Relaxed structures: HgMg3S2Te2

Films of HgMg3S2Te2 with (11-20) faces were cut to different thicknesses. Each has the bulk's composition, and bare surfaces. The in-plane lattice was held at the bulk's, and all atoms relaxed.

The (11-20) surface of HgMg3S2Te2 (P3m1), 4.3 Å film, relaxed in PBEsol (VASP):
16
Lattice="7.4573 0 0 0 13.9419 0 0 0 15.1519" pbc="T T F"
Te 1.214 0.996 5.954
Te 1.335 7.956 6.065
S 6.243 11.421 6.6
S 6.184 4.488 6.668
Mg 0.801 3.439 7.147
Mg 6.658 6.748 7.247
Mg 0.846 10.405 7.199
Hg 6.549 13.8 7.31
Hg 2.821 13.8 7.842
Mg 2.929 6.748 7.905
Mg 4.529 3.439 8.005
Mg 4.574 10.405 7.952
S 2.455 4.488 8.484
S 2.514 11.421 8.551
Te 5.064 7.956 9.087
Te 4.943 0.996 9.198

The (11-20) surface of HgMg3S2Te2 (P3m1), 6.5 Å film, relaxed in PBEsol (VASP):
24
Lattice="7.4573 0 0 0 13.9419 0 0 0 17.3037" pbc="T T F"
Te 1.528 0.943 6.084
Te 1.452 7.823 6.159
S 6.152 4.405 6.602
S 6.124 11.256 6.601
Mg 6.525 6.732 6.793
Hg 6.689 13.638 6.843
Mg 0.851 3.476 6.954
Mg 0.851 10.36 6.99
Hg 2.327 0.159 8.652
Te 5.029 1.038 8.652
Mg 4.927 3.907 8.652
S 2.393 4.393 8.652
Mg 2.332 6.906 8.652
Te 4.927 7.957 8.652
Mg 4.849 10.836 8.652
S 2.36 11.356 8.652
Mg 0.851 3.476 10.35
Mg 0.851 10.36 10.314
Mg 6.525 6.732 10.511
Hg 6.689 13.638 10.461
S 6.152 4.405 10.702
S 6.124 11.256 10.703
Te 1.452 7.823 11.144
Te 1.528 0.943 11.22

The (11-20) surface of HgMg3S2Te2 (P3m1), 8.6 Å film, relaxed in PBEsol (VASP):
32
Lattice="7.4573 0 0 0 13.9419 0 0 0 19.4556" pbc="T T F"
Te 1.428 0.954 5.89
Te 1.406 7.831 6.011
S 6.216 4.394 6.73
S 6.199 11.25 6.712
Mg 6.604 6.714 6.971
Hg 6.722 13.644 6.966
Mg 0.843 3.331 7.155
Mg 0.848 10.226 7.202
Hg 2.399 0 8.311
Mg 2.413 6.859 8.384
Te 4.995 1.004 8.737
Mg 4.909 3.866 8.666
S 2.438 4.397 8.679
Mg 4.879 10.816 8.676
S 2.424 11.339 8.694
Te 4.935 7.939 8.775
Te 1.267 1.004 10.718
Te 1.206 7.939 10.681
Mg 1.181 3.866 10.789
S 6.167 4.397 10.777
Mg 1.15 10.816 10.78
S 6.153 11.339 10.762
Hg 6.127 0 11.145
Mg 6.142 6.859 11.072
Mg 4.571 3.331 12.301
Mg 4.576 10.226 12.254
Mg 2.875 6.714 12.484
Hg 2.993 13.644 12.489
S 2.488 4.394 12.725
S 2.47 11.25 12.744
Te 5.135 7.831 13.444
Te 5.156 0.954 13.566

The (11-20) surface of HgMg3S2Te2 (P3m1), 10.8 Å film, relaxed in PBEsol (VASP):
40
Lattice="7.4573 0 0 0 13.9419 0 0 0 21.6074" pbc="T T F"
Te 1.504 0.948 5.937
Te 1.453 7.807 6.054
S 6.224 4.339 6.766
Mg 6.606 6.665 6.838
S 6.184 11.175 6.763
Hg 6.801 13.533 6.817
Mg 0.853 3.303 7.211
Mg 0.842 10.178 7.262
Hg 2.404 0.003 8.414
Te 5.018 1.004 8.474
Mg 2.392 6.851 8.47
Te 4.926 7.939 8.561
Mg 4.922 3.84 8.732
S 2.449 4.39 8.741
S 2.416 11.332 8.749
Mg 4.868 10.78 8.759
Te 1.269 1.015 10.804
Mg 1.182 3.879 10.804
S 6.18 4.43 10.804
Mg 6.133 6.891 10.804
Te 1.239 7.931 10.804
Mg 1.158 10.817 10.804
S 6.16 11.322 10.804
Hg 6.098 13.923 10.804
Mg 4.868 10.78 12.848
Mg 4.922 3.84 12.875
S 2.449 4.39 12.866
S 2.416 11.332 12.859
Te 4.926 7.939 13.046
Te 5.018 1.004 13.133
Mg 2.392 6.851 13.137
Hg 2.404 0.003 13.193
Mg 0.842 10.178 14.345
Mg 0.853 3.303 14.397
S 6.224 4.339 14.842
Mg 6.606 6.665 14.77
S 6.184 11.175 14.845
Hg 6.801 13.533 14.791
Te 1.453 7.807 15.554
Te 1.504 0.948 15.67
